Relaxed structures: NbCoSn

In NbCoSn, a fraction x of the Sn atoms was replaced by Pb. Every composition used one cell of 12 atoms with 4 of these sites, and the atoms and the lattice relaxed.

Nb2Co2SnPb (P-4m2), relaxed in PBEsol (VASP):
{"group": "P-4m2", "cell": {"a": 4.196, "c": 5.936}, "sites": [["Co", "2g", 0, 0.5, 0.7445], ["Nb", "1b", 0.5, 0.5, 0], ["Nb", "1d", 0, 0, 0.5], ["Pb", "1a", 0, 0, 0], ["Sn", "1c", 0.5, 0.5, 0.5]]}
